Relaxed structures: Ti4AlN3

The amount of Pb in Ti4AlN3 was varied, by putting it in place of one Ti atom (6-fold site) in cells of 48 and 16 atoms. In each cell the atoms and the lattice relaxed.

Ti4AlN3 (P63/mmc), relaxed in N12 (VASP):
{"group": "P6_3/mmc", "cell": {"a": 2.959, "c": 23.227}, "sites": [["Al", "2c", "1/3", "2/3", 0.25], ["N", "2a", 0, 0, 0], ["N", "4f", "1/3", "2/3", 0.6051], ["Ti", "4e", 0, 0, 0.1531], ["Ti", "4f", "1/3", "2/3", 0.0534]]}

Ti4AlN3 (P63/mmc), relaxed in r2SCAN+SOC (our DFT code):
{"group": "P6_3/mmc", "cell": {"a": 2.981, "c": 23.399}, "sites": [["Al", "2c", "1/3", "2/3", 0.25], ["N", "2a", 0, 0, 0], ["N", "4f", "1/3", "2/3", 0.6052], ["Ti", "4e", 0, 0, 0.1543], ["Ti", "4f", "1/3", "2/3", 0.0537]]}

Pb substituting for Ti (6-fold site) in Ti4AlN3 (P63/mmc), 4.17% Pb, relaxed in r2SCAN (our DFT code):
{"group": "P31m", "cell": {"a": 5.208, "c": 23.714}, "sites": [["Al", "1a", 0, 0, 0.7434], ["Al", "2b", "1/3", "2/3", 0.7449], ["Al", "3c", 0, 0.3333, 0.2535], ["N", "1a", 0, 0, 0.1115], ["N", "1a", 0, 0, 0.3956], ["N", "2b", "1/3", "2/3", 0.1114], ["N", "2b", "1/3", "2/3", 0.3957], ["N", "3c", 0, 0.3328, 0.6021], ["N", "3c", 0, 0.3543, 0.8851], ["N", "3c", 0, 0.6395, 0.0094], ["N", "3c", 0, 0.6668, 0.4989], ["Pb", "1a", 0, 0, 0.9522], ["Ti", "1a", 0, 0, 0.5517], ["Ti", "2b", "1/3", "2/3", 0.5516], ["Ti", "2b", "1/3", "2/3", 0.9409], ["Ti", "3c", 0, 0.3332, 0.4461], ["Ti", "3c", 0, 0.3356, 0.0606], ["Ti", "3c", 0, 0.6664, 0.6501], ["Ti", "3c", 0, 0.6664, 0.1599], ["Ti", "3c", 0, 0.6667, 0.3476], ["Ti", "3c", 0, 0.6753, 0.8389]]}

Pb substituting for Ti (6-fold site) in Ti4AlN3 (P63/mmc), 4.17% Pb, relaxed in PBEsol (our DFT code):
{"group": "P31m", "cell": {"a": 5.176, "c": 23.576}, "sites": [["Al", "1a", 0, 0, 0.2567], ["Al", "2b", "1/3", "2/3", 0.2552], ["Al", "3c", 0, 0.6666, 0.7464], ["N", "1a", 0, 0, 0.6046], ["N", "1a", 0, 0, 0.888], ["N", "2b", "1/3", "2/3", 0.6045], ["N", "2b", "1/3", "2/3", 0.8883], ["N", "3c", 0, 0.3332, 0.5011], ["N", "3c", 0, 0.3612, 0.9909], ["N", "3c", 0, 0.6478, 0.1151], ["N", "3c", 0, 0.6672, 0.3977], ["Pb", "1a", 0, 0, 0.0478], ["Ti", "1a", 0, 0, 0.4484], ["Ti", "2b", "1/3", "2/3", 0.0585], ["Ti", "2b", "1/3", "2/3", 0.4485], ["Ti", "3c", 0, 0.3249, 0.1609], ["Ti", "3c", 0, 0.3333, 0.652], ["Ti", "3c", 0, 0.3336, 0.3504], ["Ti", "3c", 0, 0.3338, 0.8405], ["Ti", "3c", 0, 0.6663, 0.9393], ["Ti", "3c", 0, 0.6668, 0.5538]]}

Pb substituting for Ti (6-fold site) in Ti4AlN3 (P63/mmc), 4.17% Pb, relaxed in N12 (VASP):
{"group": "P31m", "cell": {"a": 5.171, "c": 23.543}, "sites": [["Al", "1a", 0, 0, 0.7428], ["Al", "2b", "1/3", "2/3", 0.745], ["Al", "3c", 0, 0.3335, 0.2537], ["N", "1a", 0, 0, 0.112], ["N", "1a", 0, 0, 0.3957], ["N", "2b", "1/3", "2/3", 0.1117], ["N", "2b", "1/3", "2/3", 0.3958], ["N", "3c", 0, 0.3325, 0.602], ["N", "3c", 0, 0.352, 0.8844], ["N", "3c", 0, 0.6374, 0.0094], ["N", "3c", 0, 0.6668, 0.4989], ["Pb", "1a", 0, 0, 0.9526], ["Ti", "1a", 0, 0, 0.5513], ["Ti", "2b", "1/3", "2/3", 0.5513], ["Ti", "2b", "1/3", "2/3", 0.9417], ["Ti", "3c", 0, 0.3331, 0.4464], ["Ti", "3c", 0, 0.3342, 0.0607], ["Ti", "3c", 0, 0.6659, 0.6489], ["Ti", "3c", 0, 0.6662, 0.159], ["Ti", "3c", 0, 0.6667, 0.3488], ["Ti", "3c", 0, 0.6762, 0.8395]]}

Pb substituting for Ti (6-fold site) in Ti4AlN3 (P63/mmc), 4.17% Pb, relaxed in r2SCAN+SOC (our DFT code):
{"group": "P31m", "cell": {"a": 5.207, "c": 23.721}, "sites": [["Al", "1a", 0, 0, 0.7433], ["Al", "2b", "1/3", "2/3", 0.7449], ["Al", "3c", 0, 0.3334, 0.2535], ["N", "1a", 0, 0, 0.1115], ["N", "1a", 0, 0, 0.3956], ["N", "2b", "1/3", "2/3", 0.1115], ["N", "2b", "1/3", "2/3", 0.3957], ["N", "3c", 0, 0.3327, 0.6021], ["N", "3c", 0, 0.3545, 0.885], ["N", "3c", 0, 0.6397, 0.0094], ["N", "3c", 0, 0.6668, 0.4989], ["Pb", "1a", 0, 0, 0.9526], ["Ti", "1a", 0, 0, 0.5517], ["Ti", "2b", "1/3", "2/3", 0.5516], ["Ti", "2b", "1/3", "2/3", 0.9408], ["Ti", "3c", 0, 0.3331, 0.4461], ["Ti", "3c", 0, 0.3355, 0.0606], ["Ti", "3c", 0, 0.6664, 0.6501], ["Ti", "3c", 0, 0.6664, 0.1599], ["Ti", "3c", 0, 0.6667, 0.3476], ["Ti", "3c", 0, 0.6756, 0.8389]]}

Pb substituting for Ti (6-fold site) in Ti4AlN3 (P63/mmc), 4.17% Pb, relaxed in HSE06 (our DFT code):
{"group": "P31m", "cell": {"a": 5.179, "c": 23.627}, "sites": [["Al", "1a", 0, 0, 0.257], ["Al", "2b", "1/3", "2/3", 0.2555], ["Al", "3c", 0, 0.6667, 0.7463], ["N", "1a", 0, 0, 0.6043], ["N", "1a", 0, 0, 0.8882], ["N", "2b", "1/3", "2/3", 0.6043], ["N", "2b", "1/3", "2/3", 0.8882], ["N", "3c", 0, 0.3332, 0.5012], ["N", "3c", 0, 0.3601, 0.9897], ["N", "3c", 0, 0.6472, 0.1156], ["N", "3c", 0, 0.6675, 0.3981], ["Pb", "1a", 0, 0, 0.0466], ["Ti", "1a", 0, 0, 0.4484], ["Ti", "2b", "1/3", "2/3", 0.0605], ["Ti", "2b", "1/3", "2/3", 0.4483], ["Ti", "3c", 0, 0.3235, 0.1609], ["Ti", "3c", 0, 0.3333, 0.6523], ["Ti", "3c", 0, 0.3335, 0.84], ["Ti", "3c", 0, 0.3336, 0.3502], ["Ti", "3c", 0, 0.6638, 0.9389], ["Ti", "3c", 0, 0.6668, 0.5541]]}

Pb substituting for Ti (6-fold site) in Ti4AlN3 (P63/mmc), 12.5% Pb, relaxed in r2SCAN (our DFT code):
16
Lattice="3.0318 0 0 -1.5159 2.6256 0 0 0 25.5604" pbc="T T T"
Pb 1.409 2.574 1.126
N 1.409 0.824 4.027
Ti 1.409 2.574 4.767
Al -0.106 1.699 7.162
Ti 1.409 2.574 9.398
N 1.409 0.824 10.52
Ti -0.106 1.699 11.725
N 1.409 2.574 12.961
Ti 1.409 0.824 14.205
N -0.106 1.699 15.404
Ti 1.409 2.574 16.526
Al 1.409 0.824 18.766
Ti 1.409 2.574 20.973
N -0.106 1.699 22.103
Ti 1.409 0.824 23.414
N 1.409 2.574 24.396

Pb substituting for Ti (6-fold site) in Ti4AlN3 (P63/mmc), 12.5% Pb, relaxed in PBEsol (our DFT code):
16
Lattice="3.0141 0 0 -1.507 2.6103 0 0 0 25.309" pbc="T T T"
Pb 1.401 2.559 1.164
N 1.401 0.819 3.941
Ti 1.401 2.559 4.693
Al -0.106 1.689 7.063
Ti 1.401 2.559 9.295
N 1.401 0.819 10.396
Ti -0.106 1.689 11.598
N 1.401 2.559 12.824
Ti 1.401 0.819 14.058
N -0.106 1.689 15.256
Ti 1.401 2.559 16.356
Al 1.401 0.819 18.592
Ti 1.401 2.559 20.794
N -0.106 1.689 21.905
Ti 1.401 0.819 23.203
N 1.401 2.559 24.195

Pb substituting for Ti (6-fold site) in Ti4AlN3 (P63/mmc), 12.5% Pb, relaxed in N12 (VASP):
16
Lattice="3.0145 0 0 -1.5073 2.6106 0 0 0 25.2904" pbc="T T T"
Pb 1.401 2.56 1.132
N 1.401 0.819 3.978
Ti 1.401 2.56 4.716
Al -0.106 1.69 7.075
Ti 1.401 2.56 9.32
N 1.401 0.819 10.405
Ti -0.106 1.69 11.602
N 1.401 2.56 12.819
Ti 1.401 0.819 14.044
N -0.106 1.69 15.237
Ti 1.401 2.56 16.321
Al 1.401 0.819 18.567
Ti 1.401 2.56 20.773
N -0.106 1.69 21.871
Ti 1.401 0.819 23.165
N 1.401 2.56 24.15

Pb substituting for Ti (6-fold site) in Ti4AlN3 (P63/mmc), 12.5% Pb, relaxed in r2SCAN+SOC (our DFT code):
16
Lattice="3.0319 0 0 -1.516 2.6257 0 0 0 25.5791" pbc="T T T"
Pb 1.41 2.575 1.12
N 1.41 0.824 4.04
Ti 1.41 2.575 4.774
Al -0.106 1.699 7.174
Ti 1.41 2.575 9.41
N 1.41 0.824 10.531
Ti -0.106 1.699 11.736
N 1.41 2.575 12.972
Ti 1.41 0.824 14.216
N -0.106 1.699 15.416
Ti 1.41 2.575 16.536
Al 1.41 0.824 18.777
Ti 1.41 2.575 20.984
N -0.106 1.699 22.115
Ti 1.41 0.824 23.423
N 1.41 2.575 24.409
